Monoclinic Cs2H4AsPO8 from first principles

This crystal was built from KH2PO4 (Fdd2) by replacing K by Cs, then replacing 50% of the P by As in an ordered pattern.

How was it computed?
The geometry is from HSE06 (VASP, 520 eV cutoff) under symmetry constraints. Values from r2SCAN (VASP) and the machine-learned potential SevenNet-l3i5 follow a separate relaxation.

Computing times, on virtual CPUs of a shared Intel Xeon server
Method | k-points | One run
HSE06 (VASP) | 3×3×3 | 11 min on 16 CPUs
r2SCAN (VASP) | 5×5×5 | 3.3 min on 8 CPUs
TPSS (VASP) | 5×5×5 | 6.7 min on 4 CPUs
MGGAC (VASP) | 5×5×5 | 8.2 min on 2 CPUs
DD-PBE0 (VASP) | 3×3×3 | 8.3 min on 16 CPUs
SevenNet-l3i5 | n/a | 1.2 s on 1 CPU
One run is the wall time to compute the 16-atom cell from scratch, at fixed geometry with those k-points, plus any analysis of its bands, orbitals and charges, which differs between methods. One run of DD-PBE0 (VASP) leaves out the run for its permittivity. Semilocal runs correct the energies, forces and stresses of HSE06 (VASP) for a coarse k-mesh, and a single run's time leaves them out.

The formation energy's elemental references include orthorhombic P. The HSE06 k-mesh is coarse, which can put its gap about 0.05 eV off.

What does the calculation predict?
Property | Method and value
Band gap (eV) | HSE06 gives 6.28, r2SCAN gives 5.13
Formation energy (eV/atom) | HSE06 gives −1.698, r2SCAN gives −1.746, SevenNet-l3i5 gives −1.610
Volume per atom (Å³) | HSE06 gives 15.72, r2SCAN gives 15.33, SevenNet-l3i5 gives 16.12
Bulk modulus (GPa) | SevenNet-l3i5 gives 21
Harmonic-mean electron mass (m_e) | r2SCAN gives 0.562

In HSE06 the gap is nearly direct. The hybrid DD-PBE0 in the program VASP disagrees on the band gap, giving 8.71 eV.

What is known of its stability?
At 0 K, SevenNet-l3i5 finds no imaginary vibration in a supercell of 32 atoms.

Where are the atoms?
Monoclinic, C2 (No. 5), with a = 11.119 Å, b = 7.854 Å, c = 7.995 Å, β = 133.9°
H 4c (0.3690, 0.877, 0.096), 4c (0.2161, 0.139, 0.587)
O 4c (0.1427, 0.380, 0.044), 4c (0.0884, 0.145, 0.456), 4c (0.0978, 0.629, 0.240), 4c (0.1306, 0.369, 0.717)
As 2a (0, 0.515, 0)
P 2b (0, 0.267, 1/2)
Cs 2a (0, 0.997, 0), 2b (0, 0.746, 1/2)

Cs has 8 O at 3.08 to 3.38 Å; As has 4 O at 1.67 to 1.73 Å; P has 4 O at 1.51 to 1.58 Å.